Relaxed structures: SnPtO4

In SnPtO4, every Sn atom was replaced by Ge or Pb. Each began in the structure of SnPtO4, and the atoms and the lattice relaxed within its symmetry.

SnPtO4 (Cmmm), relaxed in optB86b-vdW (VASP):
{"group": "Cmmm", "cell": {"a": 6.571, "b": 6.634, "c": 3.23}, "sites": [["O", "4g", 0.1956, 0.5, 0], ["O", "4j", 0, 0.1852, 0.5], ["Pt", "2a", 0, 0, 0], ["Sn", "2c", 0, 0.5, 0.5]]}

GePtO4 (Cmmm), relaxed in optB86b-vdW (VASP):
{"group": "Cmmm", "cell": {"a": 6.386, "b": 6.388, "c": 3.075}, "sites": [["Ge", "2c", 0, 0.5, 0.5], ["O", "4h", 0.2003, 0, 0.5], ["O", "4i", 0, 0.3141, 0], ["Pt", "2a", 0, 0, 0]]}

GePtO4 (Cmmm), relaxed in mBEEF (VASP):
{"group": "Cmmm", "cell": {"a": 6.313, "b": 6.323, "c": 3.026}, "sites": [["Ge", "2c", 0, 0.5, 0.5], ["O", "4h", 0.202, 0, 0.5], ["O", "4i", 0, 0.3152, 0], ["Pt", "2a", 0, 0, 0]]}

PbPtO4 (Cmmm), relaxed in PBEsol (Quantum ESPRESSO):
{"group": "Cmmm", "cell": {"a": 6.71, "b": 6.827, "c": 3.282}, "sites": [["O", "4g", 0.2054, 0.5, 0], ["O", "4j", 0, 0.1741, 0.5], ["Pb", "2c", 0, 0.5, 0.5], ["Pt", "2a", 0, 0, 0]]}

PbPtO4 (Cmmm), relaxed in optB86b-vdW (VASP):
{"group": "Cmmm", "cell": {"a": 6.779, "b": 6.878, "c": 3.32}, "sites": [["O", "4g", 0.2067, 0.5, 0], ["O", "4j", 0, 0.1737, 0.5], ["Pb", "2c", 0, 0.5, 0.5], ["Pt", "2a", 0, 0, 0]]}

PbPtO4 (Cmmm), relaxed in mBEEF (VASP):
{"group": "Cmmm", "cell": {"a": 6.719, "b": 6.859, "c": 3.267}, "sites": [["O", "4g", 0.2052, 0.5, 0], ["O", "4j", 0, 0.1746, 0.5], ["Pb", "2c", 0, 0.5, 0.5], ["Pt", "2a", 0, 0, 0]]}

PbPtO4 (Cmmm), held on the lattice of SnPtO4, relaxed in r2SCAN (VASP):
{"group": "Cmmm", "cell": {"a": 6.552, "b": 6.61, "c": 3.207}, "sites": [["O", "4g", 0.2035, 0.5, 0], ["O", "4j", 0, 0.179, 0.5], ["Pb", "2c", 0, 0.5, 0.5], ["Pt", "2a", 0, 0, 0]]}

PbPtO4 (Cmmm), held on the lattice of SnPtO4, relaxed in PBEsol (Quantum ESPRESSO):
{"group": "Cmmm", "cell": {"a": 6.529, "b": 6.596, "c": 3.206}, "sites": [["O", "4g", 0.2042, 0.5, 0], ["O", "4j", 0, 0.1775, 0.5], ["Pb", "2c", 0, 0.5, 0.5], ["Pt", "2a", 0, 0, 0]]}

PbPtO4 (Cmmm), held on the lattice of SnPtO4, relaxed in optB86b-vdW (VASP):
{"group": "Cmmm", "cell": {"a": 6.57, "b": 6.632, "c": 3.231}, "sites": [["O", "4g", 0.2056, 0.5, 0], ["O", "4j", 0, 0.1767, 0.5], ["Pb", "2c", 0, 0.5, 0.5], ["Pt", "2a", 0, 0, 0]]}

PbPtO4 (Cmmm), held on the lattice of SnPtO4, relaxed in mBEEF (VASP):
{"group": "Cmmm", "cell": {"a": 6.551, "b": 6.619, "c": 3.189}, "sites": [["O", "4g", 0.2046, 0.5, 0], ["O", "4j", 0, 0.178, 0.5], ["Pb", "2c", 0, 0.5, 0.5], ["Pt", "2a", 0, 0, 0]]}
